Relaxed structures: NaMgBO3

In NaMgBO3, every B atom was replaced by Al, P or Ga. Each began in the structure of NaMgBO3, and the atoms and the lattice relaxed within its symmetry.

NaMgAlO3 (C2/c), unstable to distortion according to a learned potential, relaxed in PBEsol (our DFT code):
{"group": "C2/c", "cell": {"a": 5.527, "b": 9.629, "c": 5.551, "beta": 112.84}, "sites": [["Al", "4e", 0, 0.3437, 0.75], ["Mg", "4a", 0, 0, 0], ["Na", "4e", 0, 0.3008, 0.25], ["O", "4e", 0, 0.1647, 0.75], ["O", "8f", 0.2327, 0.4136, 0.6553]]}

NaMgPO3 (Cmcm), unstable to distortion according to a learned potential, relaxed in PBEsol (our DFT code):
{"group": "Cmcm", "cell": {"a": 5.412, "b": 9.696, "c": 5.896}, "sites": [["Mg", "4a", 0, 0, 0], ["Na", "4c", 0, 0.3461, 0.25], ["O", "4c", 0, 0.1595, 0.75], ["O", "8g", 0.2464, 0.423, 0.75], ["P", "4c", 0, 0.3285, 0.75]]}

NaMgGaO3 (C2/c), unstable to distortion according to a learned potential, relaxed in PBEsol (our DFT code):
{"group": "C2/c", "cell": {"a": 5.667, "b": 9.72, "c": 5.571, "beta": 114.1}, "sites": [["Ga", "4e", 0, 0.3471, 0.25], ["Mg", "4a", 0, 0, 0], ["Na", "4e", 0, 0.2961, 0.75], ["O", "4e", 0, 0.161, 0.25], ["O", "8f", 0.2384, 0.4131, 0.15]]}

NaMgGaO3 (C2/c), unstable to distortion according to a learned potential, relaxed in r2SCAN+D3(BJ)-ATM (our DFT code):
{"group": "C2/c", "cell": {"a": 5.652, "b": 9.671, "c": 5.505, "beta": 114.27}, "sites": [["Ga", "4e", 0, 0.3492, 0.25], ["Mg", "4a", 0, 0, 0], ["Na", "4e", 0, 0.2928, 0.75], ["O", "4e", 0, 0.1628, 0.25], ["O", "8f", 0.2373, 0.4139, 0.1469]]}

NaMgGaO3 (C2/c), unstable to distortion according to a learned potential, relaxed in PBE (CP2K):
{"group": "C2/c", "cell": {"a": 5.742, "b": 9.9, "c": 5.725, "beta": 112.87}, "sites": [["Ga", "4e", 0, 0.3411, 0.25], ["Mg", "4a", 0, 0, 0], ["Na", "4e", 0, 0.3032, 0.75], ["O", "4e", 0, 0.1568, 0.25], ["O", "8f", 0.2416, 0.4101, 0.1583]]}

NaMgPO3 (C2/c), held on the lattice of NaMgBO3, relaxed in r2SCAN (our DFT code):
{"group": "C2/c", "cell": {"a": 4.996, "b": 8.799, "c": 5.497, "beta": 100.38}, "sites": [["Mg", "4a", 0, 0, 0], ["Na", "4e", 0, 0.3477, 0.25], ["O", "4e", 0, 0.1359, 0.75], ["O", "8f", 0.2202, 0.4041, 0.6459], ["P", "4e", 0, 0.3102, 0.75]]}

NaMgPO3 (C2/c), held on the lattice of NaMgBO3, relaxed in PBEsol (our DFT code):
{"group": "C2/c", "cell": {"a": 5.005, "b": 8.816, "c": 5.521, "beta": 100.33}, "sites": [["Mg", "4a", 0, 0, 0], ["Na", "4e", 0, 0.3463, 0.25], ["O", "4e", 0, 0.1369, 0.75], ["O", "8f", 0.2223, 0.4057, 0.6475], ["P", "4e", 0, 0.312, 0.75]]}
